Relaxed structures: ScBiO2S

One point defect at a time was put into ScBiO2S: O vacancy (4-fold site); Sc vacancy; Sc-on-Bi antisite. The perfect cell has 30 atoms. Its lattice was held, and the atoms relaxed.

ScBiO2S (P-6m2), relaxed in r2SCAN (VASP):
{"group": "P-6m2", "cell": {"a": 3.734, "c": 13.299}, "sites": [["Bi", "2i", "2/3", "1/3", 0.3492], ["O", "2h", "1/3", "2/3", 0.2911], ["O", "2i", "2/3", "1/3", 0.1692], ["S", "1a", 0, 0, 0], ["S", "1b", 0, 0, 0.5], ["Sc", "2h", "1/3", "2/3", 0.1321]]}

ScBiO2S (P-6m2), relaxed in PBEsol (VASP):
{"group": "P-6m2", "cell": {"a": 3.706, "c": 13.222}, "sites": [["Bi", "2i", "2/3", "1/3", 0.3495], ["O", "2h", "1/3", "2/3", 0.2904], ["O", "2i", "2/3", "1/3", 0.1679], ["S", "1a", 0, 0, 0], ["S", "1b", 0, 0, 0.5], ["Sc", "2h", "1/3", "2/3", 0.1312]]}

A neutral O vacancy (4-fold site) in ScBiO2S (P-6m2), 30-atom cell, relaxed in r2SCAN (VASP):
{"group": "P31m", "cell": {"a": 6.468, "c": 13.299}, "sites": [["Bi", "3c", 0, 0.6676, 0.6496], ["Bi", "3c", 0, 0.6848, 0.3497], ["O", "1a", 0, 0, 0.7091], ["O", "2b", "1/3", "2/3", 0.29], ["O", "2b", "1/3", "2/3", 0.7093], ["O", "3c", 0, 0.6687, 0.8313], ["O", "3c", 0, 0.6843, 0.1701], ["S", "3c", 0, 0.332, 0.5014], ["S", "3c", 0, 0.3383, 0.0007], ["Sc", "1a", 0, 0, 0.1234], ["Sc", "1a", 0, 0, 0.8662], ["Sc", "2b", "1/3", "2/3", 0.1346], ["Sc", "2b", "1/3", "2/3", 0.8672]]}

A neutral O vacancy (4-fold site) in ScBiO2S (P-6m2), 30-atom cell, relaxed in PBEsol (VASP):
{"group": "P31m", "cell": {"a": 6.419, "c": 13.222}, "sites": [["Bi", "3c", 0, 0.6677, 0.6492], ["Bi", "3c", 0, 0.6852, 0.3498], ["O", "1a", 0, 0, 0.7101], ["O", "2b", "1/3", "2/3", 0.2896], ["O", "2b", "1/3", "2/3", 0.7098], ["O", "3c", 0, 0.6684, 0.8326], ["O", "3c", 0, 0.6838, 0.1689], ["S", "3c", 0, 0.3324, 0.5009], ["S", "3c", 0, 0.3384, 0.0008], ["Sc", "1a", 0, 0, 0.1233], ["Sc", "1a", 0, 0, 0.8674], ["Sc", "2b", "1/3", "2/3", 0.1338], ["Sc", "2b", "1/3", "2/3", 0.868]]}

A neutral Sc vacancy in ScBiO2S (P-6m2), 30-atom cell, relaxed in r2SCAN (VASP):
{"group": "P31m", "cell": {"a": 6.468, "c": 13.299}, "sites": [["Bi", "3c", 0, 0.6677, 0.3516], ["Bi", "3c", 0, 0.6718, 0.6589], ["O", "1a", 0, 0, 0.2949], ["O", "1a", 0, 0, 0.7074], ["O", "2b", "1/3", "2/3", 0.2952], ["O", "2b", "1/3", "2/3", 0.6911], ["O", "3c", 0, 0.5936, 0.8185], ["O", "3c", 0, 0.669, 0.177], ["S", "3c", 0, 0.3345, 0.4924], ["S", "3c", 0, 0.3396, 0.0095], ["Sc", "1a", 0, 0, 0.1317], ["Sc", "2b", "1/3", "2/3", 0.1349], ["Sc", "2b", "1/3", "2/3", 0.8654]]}

A neutral Sc vacancy in ScBiO2S (P-6m2), 30-atom cell, relaxed in PBEsol (VASP):
{"group": "P31m", "cell": {"a": 6.419, "c": 13.222}, "sites": [["Bi", "3c", 0, 0.6675, 0.3529], ["Bi", "3c", 0, 0.6725, 0.6571], ["O", "1a", 0, 0, 0.2948], ["O", "1a", 0, 0, 0.7082], ["O", "2b", "1/3", "2/3", 0.295], ["O", "2b", "1/3", "2/3", 0.6919], ["O", "3c", 0, 0.5951, 0.8193], ["O", "3c", 0, 0.6693, 0.1753], ["S", "3c", 0, 0.3347, 0.4949], ["S", "3c", 0, 0.3396, 0.0085], ["Sc", "1a", 0, 0, 0.1323], ["Sc", "2b", "1/3", "2/3", 0.1347], ["Sc", "2b", "1/3", "2/3", 0.8645]]}

A neutral Sc-on-Bi antisite in ScBiO2S (P-6m2), 30-atom cell, relaxed in r2SCAN (VASP):
{"group": "P31m", "cell": {"a": 6.468, "c": 13.299}, "sites": [["Bi", "1a", 0, 0, 0.6474], ["Bi", "2b", "1/3", "2/3", 0.3534], ["Bi", "2b", "1/3", "2/3", 0.6489], ["O", "1a", 0, 0, 0.17], ["O", "1a", 0, 0, 0.8301], ["O", "2b", "1/3", "2/3", 0.1738], ["O", "2b", "1/3", "2/3", 0.8293], ["O", "3c", 0, 0.3089, 0.2962], ["O", "3c", 0, 0.3342, 0.7071], ["S", "3c", 0, 0.6657, 0.0015], ["S", "3c", 0, 0.6781, 0.4937], ["Sc", "1a", 0, 0, 0.3325], ["Sc", "3c", 0, 0.3311, 0.1367], ["Sc", "3c", 0, 0.3327, 0.868]]}

A neutral Sc-on-Bi antisite in ScBiO2S (P-6m2), 30-atom cell, relaxed in PBEsol (VASP):
{"group": "P31m", "cell": {"a": 6.419, "c": 13.222}, "sites": [["Bi", "1a", 0, 0, 0.6486], ["Bi", "2b", "1/3", "2/3", 0.3533], ["Bi", "2b", "1/3", "2/3", 0.647], ["O", "1a", 0, 0, 0.1692], ["O", "1a", 0, 0, 0.8314], ["O", "2b", "1/3", "2/3", 0.1727], ["O", "2b", "1/3", "2/3", 0.8312], ["O", "3c", 0, 0.3088, 0.2958], ["O", "3c", 0, 0.3348, 0.7078], ["S", "3c", 0, 0.6659, 0.002], ["S", "3c", 0, 0.6789, 0.4938], ["Sc", "1a", 0, 0, 0.3311], ["Sc", "3c", 0, 0.3315, 0.1358], ["Sc", "3c", 0, 0.3341, 0.8687]]}
